Computed properties of Hf4AlAsN2 (P-6m2)

Hf4AlAsN2 was derived from Ti4AlAsN2 (P-6m2) by replacing Ti by Hf.

r2SCAN: meta-GGA DFT (our DFT code), gave the structure
PBEsol: plane-wave DFT (our DFT code), relaxed for itself
PET-MAD-S 1.6: machine-learned potential, relaxed for itself

Computing times, on virtual CPUs of a shared AMD EPYC server
Method | k-points | One run
r2SCAN (our DFT code) | 15×15×3 | 91 s on 1 CPU
PBEsol (our DFT code) | 15×15×3 | 60 s on 1 CPU
SCAN (VASP) | 15×15×3 | not given
MS-B86bl (VASP) | 15×15×3 | not given
HSE06 (our DFT code) | 12×12×3 | 72 s on 8 CPUs
HISS (our DFT code) | 12×12×3 | 50 s on 8 CPUs
PET-MAD-S 1.6 | n/a | under 1 s on 1 CPU
One run is the wall time to compute the 8-atom cell from scratch, at fixed geometry with those k-points, plus any analysis of its bands, orbitals and charges, which differs between methods.

The resistivity is only the part that phonons cause in a perfect, ordered crystal, by the Boltzmann equation with harmonic phonons and no thermal expansion. In tests, half of 74 compounds measured 1.1 to 2 times r2SCAN's value, or 1.2 to 2.1 times PBEsol's, in part from their defects. A quarter measured more, carbides often several times as much, and a few about a third less than was computed. Spin-orbit coupling is left out, and can matter with Hf: in tests with Ta, W, Re, Ir and Pt, leaving it out put the resistivity 4 to 36% low. The mean over directions is the inverse of the mean conductivity, and is near a polycrystal's value.

Hexagonal, P-6m2 (No. 187), with a = 3.295 Å, c = 13.169 Å
N 2h (1/3, 2/3, 0.2636)
Al 1e (2/3, 1/3, 0)
Hf 2i (2/3, 1/3, 0.3576), 2g (0, 0, 0.1703)
As 1b (0, 0, 1/2)

Property | r2SCAN | PBEsol | PET-MAD-S 1.6
Formation energy (eV/atom) | −1.258 | −1.255 | −1.275
Volume per atom (Å³) | 15.48 | 15.20 | 15.50
Resistivity from phonons at 300 K (mean over directions), in μΩ cm | 37.6 | 33.5 | n/a
Bulk modulus (GPa) | n/a | 172 | 155

It has no band gap in r2SCAN, and the states at the Fermi level are mainly Hf d. It has none in HSE06 or HISS either.

At 0 K, r2SCAN finds no imaginary vibration in a supercell of 400 atoms.